Relaxed structures: TiO2

One point defect at a time was put into TiO2: O vacancy; Ti vacancy. The perfect cell has 24 atoms. Its lattice was held, and the atoms relaxed.

A neutral O vacancy in TiO2 (P42/mnm), 24-atom cell, spin-polarized, relaxed in PBE (VASP):
{"group": "Imm2", "cell": {"a": 6.571, "b": 11.87, "c": 6.571}, "sites": [["O", "2a", 0, 0, 0.342], ["O", "2b", 0, 0.5, 0.2987], ["O", "2b", 0, 0.5, 0.7032], ["O", "4d", 0, 0.2521, 0.6936], ["O", "4d", 0, 0.258, 0.2932], ["O", "8e", 0.1919, 0.119, 0.9964], ["O", "8e", 0.2033, 0.3745, 0.0022], ["Ti", "2a", 0, 0, 0.0599], ["Ti", "2b", 0, 0.5, 0.0036], ["Ti", "4d", 0, 0.1474, 0.4778], ["Ti", "4d", 0, 0.2515, 0.9858], ["Ti", "4d", 0, 0.3836, 0.5011]]}

A neutral Ti vacancy in TiO2 (P42/mnm), 24-atom cell, spin-polarized, relaxed in PBE (VASP):
23
Lattice="4.6466 -4.6466 0 4.6466 4.6466 0 -4.6466 0 5.9352" pbc="T T T"
Ti -0.007 0.011 0.023
O 6.023 1.394 0.017
O 3.219 -1.41 0.092
Ti 4.596 -0.033 0.119
O 3.695 -3.756 1.495
Ti 2.298 -2.331 1.525
O 0.873 -0.934 1.495
O 5.526 -0.871 1.492
O 3.759 0.897 1.492
O 3.22 -1.409 2.923
Ti 4.608 -0.021 2.874
Ti 0.092 0.11 2.932
O 1.369 -3.26 2.963
O 1.387 1.404 3.091
O -1.264 -1.247 3.34
O 0.909 -0.924 4.428
O -0.941 0.927 4.428
Ti 2.265 2.282 4.407
O 3.69 0.924 4.484
O 0.906 3.708 4.484
Ti 2.257 -2.372 4.575
O 3.295 -1.334 5.689
O 1.315 -3.314 5.792
